Relaxed structures: ScIn2Al2N5

In ScIn2Al2N5, every In atom was replaced by Ga or Y. Each began in the structure of ScIn2Al2N5, and the atoms and the lattice relaxed within its symmetry.

ScGa2Al2N5 (C2/m), held on the lattice of ScIn2Al2N5, relaxed in PBE (VASP):
{"group": "C2/m", "cell": {"a": 10.386, "b": 3.155, "c": 7.74, "beta": 119.95}, "sites": [["Al", "4i", 0.1068, 0.5, 0.9086], ["Ga", "4i", 0.185, 0, 0.2855], ["N", "2a", 0, 0, 0], ["N", "4i", 0.0929, 0.5, 0.3791], ["N", "4i", 0.2062, 0, 0.8176], ["Sc", "2c", 0, 0, 0.5]]}
